Relaxed structures: MgRhIn2

One point defect at a time was put into MgRhIn2: Mg-on-Rh antisite; In vacancy; N interstitial. The perfect cell has 24 atoms. Its lattice was held, and the atoms relaxed.

A neutral Mg-on-Rh antisite in MgRhIn2 (Cmcm), 24-atom cell, relaxed in r2SCAN:
{"group": "Amm2", "cell": {"a": 8.378, "b": 11.674, "c": 9.826}, "sites": [["In", "4c", 0.1857, 0, 0.7012], ["In", "4c", 0.3195, 0, 0.9694], ["In", "8f", 0.2151, 0.1672, 0.1915], ["In", "8f", 0.298, 0.1586, 0.478], ["Mg", "2a", 0, 0, 0.0818], ["Mg", "2a", 0, 0, 0.411], ["Mg", "2b", 0.5, 0, 0.27], ["Mg", "4d", 0, 0.1959, 0.8782], ["Mg", "4e", 0.5, 0.1692, 0.7765], ["Rh", "2b", 0.5, 0, 0.5746], ["Rh", "4d", 0, 0.1766, 0.6059], ["Rh", "4e", 0.5, 0.1765, 0.0609]]}

A neutral Mg-on-Rh antisite in MgRhIn2 (Cmcm), 24-atom cell, relaxed in PBEsol:
{"group": "Amm2", "cell": {"a": 8.391, "b": 11.355, "c": 9.901}, "sites": [["In", "4c", 0.1938, 0, 0.7038], ["In", "4c", 0.3164, 0, 0.9726], ["In", "8f", 0.2163, 0.1717, 0.192], ["In", "8f", 0.2956, 0.1578, 0.4738], ["Mg", "2a", 0, 0, 0.0874], ["Mg", "2a", 0, 0, 0.4068], ["Mg", "2b", 0.5, 0, 0.2681], ["Mg", "4d", 0, 0.1932, 0.8792], ["Mg", "4e", 0.5, 0.1668, 0.778], ["Rh", "2b", 0.5, 0, 0.5732], ["Rh", "4d", 0, 0.171, 0.6048], ["Rh", "4e", 0.5, 0.1784, 0.0621]]}

A neutral In vacancy in MgRhIn2 (Cmcm), 24-atom cell, relaxed in r2SCAN:
23
Lattice="5.837 4.913 0 -5.837 4.913 0 0 0 8.3783" pbc="T T T"
In 0.395 3.286 0.479
In 3.496 3.286 0.479
Mg -1.441 5.246 2.119
Mg 5.332 5.246 2.119
Rh 1.946 1.687 2.165
Rh -1.577 2.602 2.171
Mg 1.946 5.806 2.156
Rh -0.368 7.515 2.171
In -3.891 3.843 2.276
In 0.392 3.307 3.847
In 3.5 3.307 3.847
In 0.293 6.796 4.707
In 3.599 6.796 4.707
In -3.891 5.65 4.848
Rh -3.891 3.298 6.344
Mg -1.39 4.498 6.348
Mg 5.281 4.498 6.348
Rh 0.016 2.209 6.355
Mg 1.946 4.204 6.356
Rh -1.962 7.122 6.355
In -3.891 5.595 7.901
In -2.253 1.921 8.009
In 0.308 6.834 8.009

A neutral In vacancy in MgRhIn2 (Cmcm), 24-atom cell, relaxed in PBEsol:
23
Lattice="5.6777 4.9503 0 -5.6777 4.9503 0 0 0 8.391" pbc="T T T"
In 0.407 3.311 0.468
In 3.378 3.311 0.468
Mg -1.414 5.256 1.98
Mg 5.199 5.256 1.98
Mg 1.893 5.877 2.134
Rh 1.893 1.696 2.169
Rh -1.508 2.598 2.187
Rh -0.385 7.549 2.187
In -3.785 3.851 2.548
In 0.39 3.386 3.861
In 3.395 3.386 3.861
In 0.235 6.787 4.719
In 3.55 6.787 4.719
In -3.785 5.722 4.858
Rh -3.785 3.306 6.311
Rh 0.081 2.23 6.369
Mg 1.893 4.328 6.371
Mg -1.341 4.534 6.351
Mg 5.127 4.534 6.351
Rh -1.973 7.18 6.369
In -2.186 1.973 8.025
In -3.785 5.563 7.959
In 0.293 6.924 8.025

A neutral N interstitial in MgRhIn2 (Cmcm), 24-atom cell, relaxed in r2SCAN:
25
Lattice="5.837 4.913 0 -5.837 4.913 0 0 0 8.3783" pbc="T T T"
In -3.987 3.522 0.513
In -0.078 3.513 0.48
In 3.832 3.522 0.513
Rh -2.055 2.55 2.09
Rh 1.9 2.55 2.09
Mg -2.015 5.464 2.069
Mg 1.86 5.464 2.069
Mg -0.078 0.517 2.163
Rh -0.078 7.476 2.203
In -0.078 3.429 3.578
In -3.922 3.523 3.785
In 3.766 3.523 3.785
In -3.956 6.282 4.682
In 3.801 6.282 4.682
In -0.078 6.394 4.734
N -0.078 4.306 5.513
Rh -0.078 2.297 6.341
Mg -1.99 4.431 6.296
Mg 1.835 4.431 6.296
Rh -2.072 7.304 6.344
Rh 1.917 7.304 6.344
Mg -0.078 9.287 6.354
In -3.975 6.265 7.959
In 3.82 6.265 7.959
In -0.078 6.366 7.984

A neutral N interstitial in MgRhIn2 (Cmcm), 24-atom cell, relaxed in PBEsol:
25
Lattice="5.6777 4.9503 0 -5.6777 4.9503 0 0 0 8.391" pbc="T T T"
In -0.076 3.481 0.509
In -3.942 3.599 0.451
In 3.79 3.599 0.451
Mg -0.076 0.585 2.142
Rh -2.105 2.582 2.105
Rh 1.954 2.582 2.105
Mg -1.951 5.462 2.086
Mg 1.799 5.462 2.086
Rh -0.076 7.544 2.193
In -0.076 3.41 3.58
In -3.885 3.619 3.842
In 3.733 3.619 3.842
In -0.076 6.315 4.645
In -3.791 6.376 4.677
In 3.639 6.376 4.677
N -0.076 4.274 5.559
Rh -0.076 2.339 6.343
Mg -2.005 4.43 6.327
Mg 1.853 4.43 6.327
Rh -1.89 7.339 6.345
Rh 1.739 7.339 6.345
Mg -0.076 9.432 6.336
In -3.814 6.353 7.978
In 3.663 6.353 7.978
In -0.076 6.296 8.056
